Relaxed structures: YSn2

In YSn2, every Sn atom was replaced by Si, Ga or Cd. Each began in the structure of YSn2, and the atoms and the lattice relaxed within its symmetry.

YSn2 (Cmcm), relaxed in vdW-DF3-opt2 (Quantum ESPRESSO):
{"group": "Cmcm", "cell": {"a": 4.389, "b": 16.349, "c": 4.317}, "sites": [["Sn", "4c", 0, 0.2516, 0.25], ["Sn", "4c", 0, 0.4374, 0.75], ["Y", "4c", 0, 0.0993, 0.75]]}

YSi2 (Cmcm), relaxed in r2SCAN (VASP):
{"group": "Cmcm", "cell": {"a": 3.819, "b": 16.845, "c": 3.771}, "sites": [["Si", "4c", 0, 0.2521, 0.25], ["Si", "4c", 0, 0.4595, 0.75], ["Y", "4c", 0, 0.1086, 0.75]]}

YSi2 (Cmcm), relaxed in PBEsol (GPAW):
{"group": "Cmcm", "cell": {"a": 3.832, "b": 16.143, "c": 3.764}, "sites": [["Si", "4c", 0, 0.2516, 0.25], ["Si", "4c", 0, 0.4559, 0.75], ["Y", "4c", 0, 0.1058, 0.75]]}

YGa2 (Cmcm), unstable to distortion according to a learned potential, relaxed in r2SCAN (VASP):
{"group": "Cmcm", "cell": {"a": 4.532, "b": 14.715, "c": 3.85}, "sites": [["Ga", "4c", 0, 0.2698, 0.75], ["Ga", "4c", 0, 0.4369, 0.25], ["Y", "4c", 0, 0.0965, 0.25]]}

YCd2 (Cmcm), relaxed in PBEsol (GPAW):
{"group": "Cmcm", "cell": {"a": 4.482, "b": 12.682, "c": 4.846}, "sites": [["Cd", "4c", 0, 0.2399, 0.75], ["Cd", "4c", 0, 0.4111, 0.25], ["Y", "4c", 0, 0.0942, 0.25]]}

YCd2 (Cmcm), relaxed in vdW-DF3-opt2 (Quantum ESPRESSO):
{"group": "Cmcm", "cell": {"a": 4.474, "b": 12.904, "c": 4.9}, "sites": [["Cd", "4c", 0, 0.2395, 0.75], ["Cd", "4c", 0, 0.4139, 0.25], ["Y", "4c", 0, 0.0944, 0.25]]}

YGa2 (Cmcm), held on the lattice of YSn2, relaxed in r2SCAN (VASP):
{"group": "Cmcm", "cell": {"a": 4.405, "b": 16.607, "c": 4.326}, "sites": [["Ga", "4c", 0, 0.2625, 0.75], ["Ga", "4c", 0, 0.4534, 0.25], ["Y", "4c", 0, 0.0927, 0.25]]}

YGa2 (Cmcm), held on the lattice of YSn2, relaxed in PBEsol (GPAW):
{"group": "Cmcm", "cell": {"a": 4.367, "b": 16.127, "c": 4.289}, "sites": [["Ga", "4c", 0, 0.2629, 0.75], ["Ga", "4c", 0, 0.4486, 0.25], ["Y", "4c", 0, 0.0927, 0.25]]}
